Crystal record: Pd2AgSn4 (R-3m)

The starting structure is a calculated one from the Alexandria database (agm002234738).

Structure relaxed by r2SCAN in our DFT code. Relaxed separately: PBEsol (our DFT code) and the machine-learned potential MACE-MPA-0.

Computing times, on virtual CPUs of a shared AMD EPYC server
Method | k-points | One run
r2SCAN (our DFT code) | 10×10×10 | 2 min on 2 CPUs
r2SCAN (VASP) | 10×10×10 | not given
PBEsol (our DFT code) | 10×10×10 | 1.9 min on 1 CPU
r2SCAN+D3(BJ) (our DFT code) | 10×10×10 | 83 s on 1 CPU
HSE06 (our DFT code) | 10×10×10 | 3.3 min on 16 CPUs
HISS (our DFT code) | 10×10×10 | 3.3 min on 16 CPUs
MACE-MPA-0 | n/a | under 1 s on 1 CPU
One run is the wall time to compute the 7-atom cell from scratch, at fixed geometry with those k-points, plus any analysis of its bands, orbitals and charges, which differs between methods.

The density of states is a broadened average over interpolated bands, and can be 20% or more from the value at the Fermi level itself.

The crystal is trigonal (R-3m). Its primitive cell in POSCAR format:
Pd2AgSn4
1.0
2.1938 3.7997 0
4.3875 0 0
-2.1938 -1.2666 -9.264
Pd Ag Sn
2 1 4
Direct
0.9006 0.9006 0.7018
0.0994 0.0994 0.2982
0 0 0
0.7998 0.7998 0.3993
0.2002 0.2002 0.6007
0.6125 0.6125 0.8374
0.3875 0.3875 0.1626

At 0 K, PBEsol finds no imaginary vibration at the zone centre.

Property | r2SCAN | PBEsol | MACE-MPA-0
Formation energy (eV/atom) | −0.271 | −0.352 | −0.316
Volume per atom (Å³) | 22.06 | 21.59 | 22.96
Bulk modulus (GPa) | n/a | 89 | 65
Density of states at E_F (states/eV per atom) | 0.36 | 0.36 | n/a
Shear modulus (GPa) | n/a | 25 | 19
Debye temperature from elasticity (K) | n/a | 206 | 179
Highest phonon at Γ (cm⁻¹) | n/a | 190 | 160

It has no band gap in r2SCAN. It has none in HSE06 or HISS either. With 14×14×14 k-points in place of 10×10×10, r2SCAN gives a density of states at E_F of 0.39 states/eV per atom.